Relaxed structures: Al2CO

In Al2CO, one Al atom in 16 (next to 6 C) was replaced by Ge or Sn. All runs used one cell of 32 atoms, in which the atoms and the lattice relaxed.

Ge substituting for Al (next to 6 C) in Al2CO (R-3m), 1 in 16, relaxed in r2SCAN (VASP):
{"group": "R-3m", "cell": {"a": 6.147, "c": 29.428}, "sites": [["Al", "3b", 0, 0, 0.5], ["Al", "6c", 0, 0, 0.2612], ["Al", "9d", 0, 0.5, 0.5], ["Al", "9e", 0, 0.5, 0], ["Al", "18h", 0.0018, 0.5009, 0.262], ["C", "6c", 0, 0, 0.3769], ["C", "18h", 0.0024, 0.5012, 0.3786], ["Ge", "3a", 0, 0, 0], ["O", "6c", 0, 0, 0.1969], ["O", "18h", 0.0023, 0.5012, 0.1981]]}

Ge substituting for Al (next to 6 C) in Al2CO (R-3m), 1 in 16, relaxed in PBEsol (VASP):
{"group": "R-3m", "cell": {"a": 6.16, "c": 29.512}, "sites": [["Al", "3a", 0, 0, 0], ["Al", "6c", 0, 0, 0.2388], ["Al", "9d", 0, 0.5, 0.5], ["Al", "9e", 0, 0.5, 0], ["Al", "18h", 0.002, 0.501, 0.7619], ["C", "6c", 0, 0, 0.1234], ["C", "18h", 0.0017, 0.5009, 0.878], ["Ge", "3b", 0, 0, 0.5], ["O", "6c", 0, 0, 0.303], ["O", "18h", 0.0021, 0.5011, 0.6981]]}

Sn substituting for Al (next to 6 C) in Al2CO (R-3m), 1 in 16, relaxed in r2SCAN (VASP):
{"group": "R-3m", "cell": {"a": 6.184, "c": 29.712}, "sites": [["Al", "3b", 0, 0, 0.5], ["Al", "6c", 0, 0, 0.2599], ["Al", "9d", 0, 0.5, 0.5], ["Al", "9e", 0, 0.5, 0], ["Al", "18h", 0.0054, 0.5027, 0.2609], ["C", "6c", 0, 0, 0.3762], ["C", "18h", 0.0045, 0.5023, 0.3802], ["O", "6c", 0, 0, 0.1963], ["O", "18h", 0.0047, 0.5023, 0.1982], ["Sn", "3a", 0, 0, 0]]}

Sn substituting for Al (next to 6 C) in Al2CO (R-3m), 1 in 16, relaxed in PBEsol (VASP):
{"group": "R-3m", "cell": {"a": 6.197, "c": 29.782}, "sites": [["Al", "3b", 0, 0, 0.5], ["Al", "6c", 0, 0, 0.26], ["Al", "9d", 0, 0.5, 0.5], ["Al", "9e", 0, 0.5, 0], ["Al", "18h", 0.0055, 0.5028, 0.2608], ["C", "6c", 0, 0, 0.3759], ["C", "18h", 0.0044, 0.5022, 0.3798], ["O", "6c", 0, 0, 0.1965], ["O", "18h", 0.0042, 0.5021, 0.1981], ["Sn", "3a", 0, 0, 0]]}
